Relaxed structures: AlAs

One point defect at a time was put into AlAs: Al vacancy; As vacancy. The perfect cell has 32 atoms. Its lattice was held, and the atoms relaxed.

A neutral Al vacancy in AlAs (F-43m), 32-atom cell, spin-polarized, relaxed in r2SCAN (VASP):
{"group": "I-43m", "cell": {"a": 11.354}, "sites": [["Al", "6b", 0, 0, 0.5], ["Al", "24g", 0.0012, 0.2487, 0.2487], ["As", "8c", 0.124, 0.124, 0.876], ["As", "24g", 0.1245, 0.3743, 0.6257]]}

A neutral As vacancy in AlAs (F-43m), 32-atom cell, spin-polarized, relaxed in r2SCAN (VASP):
{"group": "I-43m", "cell": {"a": 11.354}, "sites": [["Al", "8c", 0.1151, 0.1151, 0.1151], ["Al", "24g", 0.1254, 0.3737, 0.3737], ["As", "6b", 0, 0, 0.5], ["As", "24g", 0, 0.2471, 0.2471]]}
